Relaxed structures: ScInCr2O8

In ScInCr2O8, every Sc atom was replaced by Al, Ga or Lu. Each began in the structure of ScInCr2O8, and the atoms and the lattice relaxed within its symmetry.

ScInCr2O8 (P-3m1), relaxed in PBEsol (VASP):
{"group": "P-3m1", "cell": {"a": 5.56, "c": 7.091}, "sites": [["Cr", "2d", "1/3", "2/3", 0.254], ["In", "1b", 0, 0, 0.5], ["O", "2d", "1/3", "2/3", 0.4806], ["O", "6i", 0.1694, 0.3388, 0.1811], ["Sc", "1a", 0, 0, 0]]}

ScInCr2O8 (P-3m1), relaxed in MS-PBEl (VASP):
{"group": "P-3m1", "cell": {"a": 5.647, "c": 7.502}, "sites": [["Cr", "2d", "1/3", "2/3", 0.2415], ["In", "1b", 0, 0, 0.5], ["O", "2d", "1/3", "2/3", 0.458], ["O", "6i", 0.1708, 0.3416, 0.1717], ["Sc", "1a", 0, 0, 0]]}

ScInCr2O8 (P-3m1), relaxed in optB88-vdW (SIESTA):
{"group": "P-3m1", "cell": {"a": 5.584, "c": 7.143}, "sites": [["Cr", "2d", "1/3", "2/3", 0.2544], ["In", "1b", 0, 0, 0.5], ["O", "2d", "1/3", "2/3", 0.4815], ["O", "6i", 0.1691, 0.3382, 0.1808], ["Sc", "1a", 0, 0, 0]]}

AlInCr2O8 (P-3m1), unstable to distortion according to a learned potential, relaxed in r2SCAN (VASP):
{"group": "P-3m1", "cell": {"a": 5.354, "c": 6.855}, "sites": [["Al", "1a", 0, 0, 0], ["Cr", "2d", "1/3", "2/3", 0.237], ["In", "1b", 0, 0, 0.5], ["O", "2d", "1/3", "2/3", 0.4741], ["O", "6i", 0.1613, 0.3225, 0.1654]]}

AlInCr2O8 (P-3m1), unstable to distortion according to a learned potential, relaxed in MS-PBEl (VASP):
{"group": "P-3m1", "cell": {"a": 5.385, "c": 7.379}, "sites": [["Al", "1a", 0, 0, 0], ["Cr", "2d", "1/3", "2/3", 0.2227], ["In", "1b", 0, 0, 0.5], ["O", "2d", "1/3", "2/3", 0.4436], ["O", "6i", 0.1627, 0.3255, 0.1538]]}

GaInCr2O8 (P-3m1), unstable to distortion according to a learned potential, relaxed in r2SCAN (VASP):
{"group": "P-3m1", "cell": {"a": 5.436, "c": 6.875}, "sites": [["Cr", "2d", "1/3", "2/3", 0.2448], ["Ga", "1a", 0, 0, 0], ["In", "1b", 0, 0, 0.5], ["O", "2d", "1/3", "2/3", 0.4808], ["O", "6i", 0.1634, 0.3268, 0.1741]]}

GaInCr2O8 (P-3m1), unstable to distortion according to a learned potential, relaxed in MS-PBEl (VASP):
{"group": "P-3m1", "cell": {"a": 5.469, "c": 7.393}, "sites": [["Cr", "2d", "1/3", "2/3", 0.23], ["Ga", "1a", 0, 0, 0], ["In", "1b", 0, 0, 0.5], ["O", "2d", "1/3", "2/3", 0.4501], ["O", "6i", 0.165, 0.3299, 0.1618]]}

LuInCr2O8 (P-3m1), unstable to distortion according to a learned potential, relaxed in r2SCAN (VASP):
{"group": "P-3m1", "cell": {"a": 5.687, "c": 7.226}, "sites": [["Cr", "2d", "1/3", "2/3", 0.2642], ["In", "1b", 0, 0, 0.5], ["Lu", "1a", 0, 0, 0], ["O", "2d", "1/3", "2/3", 0.488], ["O", "6i", 0.1722, 0.3444, 0.1915]]}

LuInCr2O8 (P-3m1), unstable to distortion according to a learned potential, relaxed in MS-PBEl (VASP):
{"group": "P-3m1", "cell": {"a": 5.744, "c": 7.572}, "sites": [["Cr", "2d", "1/3", "2/3", 0.2508], ["In", "1b", 0, 0, 0.5], ["Lu", "1a", 0, 0, 0], ["O", "2d", "1/3", "2/3", 0.465], ["O", "6i", 0.1737, 0.3473, 0.1805]]}

LuInCr2O8 (P-3m1), unstable to distortion according to a learned potential, relaxed in optB88-vdW (SIESTA):
{"group": "P-3m1", "cell": {"a": 5.688, "c": 7.256}, "sites": [["Cr", "2d", "1/3", "2/3", 0.2658], ["In", "1b", 0, 0, 0.5], ["Lu", "1a", 0, 0, 0], ["O", "2d", "1/3", "2/3", 0.489], ["O", "6i", 0.1721, 0.3442, 0.1922]]}

AlInCr2O8 (P-3m1), held on the lattice of ScInCr2O8, relaxed in PBEsol (VASP):
{"group": "P-3m1", "cell": {"a": 5.56, "c": 7.091}, "sites": [["Al", "1a", 0, 0, 0], ["Cr", "2d", "1/3", "2/3", 0.2201], ["In", "1b", 0, 0, 0.5], ["O", "2d", "1/3", "2/3", 0.4467], ["O", "6i", 0.1661, 0.3322, 0.1531]]}

AlInCr2O8 (P-3m1), held on the lattice of ScInCr2O8, relaxed in r2SCAN (VASP):
{"group": "P-3m1", "cell": {"a": 5.586, "c": 7.083}, "sites": [["Al", "1a", 0, 0, 0], ["Cr", "2d", "1/3", "2/3", 0.2191], ["In", "1b", 0, 0, 0.5], ["O", "2d", "1/3", "2/3", 0.4475], ["O", "6i", 0.1655, 0.3311, 0.1529]]}

AlInCr2O8 (P-3m1), held on the lattice of ScInCr2O8, relaxed in MS-PBEl (VASP):
{"group": "P-3m1", "cell": {"a": 5.647, "c": 7.498}, "sites": [["Al", "1a", 0, 0, 0], ["Cr", "2d", "1/3", "2/3", 0.2072], ["In", "1b", 0, 0, 0.5], ["O", "2d", "1/3", "2/3", 0.4238], ["O", "6i", 0.1672, 0.3343, 0.1439]]}
